Orthorhombic CoZn3Cr8O16 from first principles

The starting structure is that of CoZn3Fe8O16 (P-4m2), with Fe replaced by Cr.

Method
VASP relaxed the atoms and the lattice in PBE+U, with PBE PAW potentials (O, Cr_pv, Co, Zn), a 520 eV cutoff, Gaussian smearing of 0.05 eV, U = 3.7 eV on Cr d, U = 3.32 eV on Co d and 4×4×3 k-points along the computed cell's own vectors. r2SCAN was run once at that geometry, with no U, from the same starting spins. Its potential for Cr has the 3p shell in the core. The spins are collinear and spin–orbit coupling is left out, so no moment has an orbital part. An atom's moment is the part within a sphere round it, so the atoms' moments needn't add up to the cell's. In a test, such moments on V to Ni lay typically 0.2 to 0.4 μB from measured ordered moments. In a test, a search of spin orders like the one below ended with antiparallel spins for three in four known antiferromagnets, and with parallel ones for seven in eight ferromagnets.

Computing times, on virtual CPUs of a shared server
Method | k-points | Work | Runs | Total CPU time
PBE+U (VASP) | 4×4×3 | 1 cell of 28 atoms, relaxed | 6 | 3.7 h
r2SCAN (VASP) | 4×4×3 | 1 cell of 28 atoms, fixed geometry | 1 | 86 min
A total includes any relaxation, mostly from another method's geometry, and further runs for band edges, spin states, other properties or references, whose cells and meshes can differ.

The relaxed crystal lies within 0.1 Å of the higher symmetry P-4m2. In a test of crystals so near a higher symmetry, about one in twenty had stopped over 1 meV per atom short of its minimum. The PBE+U formation energy is against the pure elements, each relaxed by the same method but with no U on Cr or Co. It includes the fitted corrections of Wang et al. (2021) that the Materials Project uses: −0.687 eV for each O, −1.999 eV for each Cr and −1.638 eV for each Co. In a test on known compounds, such values lay typically 0.05 eV per atom from measured enthalpies, and over 0.18 in one case of ten. It doesn't show whether the crystal is stable against other compounds.

Structure
The crystal is orthorhombic (C222). Its 28-atom cell in fractional coordinates:
a, b, c = 5.985, 5.985, 8.489 Å; α, β, γ = 90°, 90°, 90.31°
O 0.4986 0.272 0.6132
O 0.9986 0.7719 0.1133
O 0.272 0.4986 0.3868
O 0.7719 0.9986 0.8867
O 0.728 0.5014 0.3868
O 0.2281 0.0014 0.8867
O 0.5014 0.728 0.6132
O 0.0014 0.2281 0.1133
O 0.5015 0.2284 0.1365
O 0.0014 0.728 0.6368
O 0.728 0.0014 0.3632
O 0.2284 0.5015 0.8635
O 0.272 0.9986 0.3632
O 0.7716 0.4985 0.8635
O 0.4985 0.7716 0.1365
O 0.9986 0.272 0.6368
Cr 0.5 0.75 0.3749
Cr 0 0.2502 0.875
Cr 0.2502 0 0.125
Cr 0.75 0.5 0.6251
Cr 0.7498 0 0.125
Cr 0.25 0.5 0.6251
Cr 0.5 0.25 0.3749
Cr 0 0.7498 0.875
Co 0.5 0.5 0
Zn 0 0 0.5
Zn 0.5 0 0.7497
Zn 0 0.5 0.2503

Spin moments in μB, in the same order of atoms:
PBE+U: 0.01 0.01 0.01 0.01 −0.01 −0.01 −0.01 −0.01 0.04 0.01 0.01 0.04 −0.01 0.02 0.02 −0.01 2.94 2.94 2.94 2.94 −2.92 −2.92 −2.92 −2.92 2.70 0.00 0.00 0.00
r2SCAN: 0.00 0.00 0.00 0.00 0.00 0.00 0.00 0.00 0.05 0.00 0.00 0.05 0.00 0.04 0.04 0.00 2.87 2.87 2.87 2.87 −2.85 −2.85 −2.85 −2.85 2.63 0.00 0.00 0.00

Results
Property | Method and value
Net spin moment of the 28-atom cell | PBE+U gives 3.00 μB, r2SCAN gives 3.01 μB
Formation energy | PBE+U gives −2.235 eV/atom
Volume | PBE+U gives 10.86 Å³ per atom

In PBE+U the state given has antiparallel spins that don't cancel, and a gap at the computed k-points. Its spins started with sizes of 4 μB on Cr and 4 μB on Co. The crystal was first relaxed from a start with parallel spins, and two other patterns of signs were then tried at that geometry. The lower lay 14 meV per atom of Co or Cr below the first state, so it was relaxed in its turn and is the one given. The first had parallel spins, with a net moment of 27.00 μB for this cell. An order that wasn't tried may lie lower. The relaxation kept the symmetry of the atoms and their starting spins. Any distortions of under 0.02 Å were then averaged out. The crystal started in the space group P-4m2 and ended in C222. That change may belong to this one state at 0 K, and need not be seen in a sample.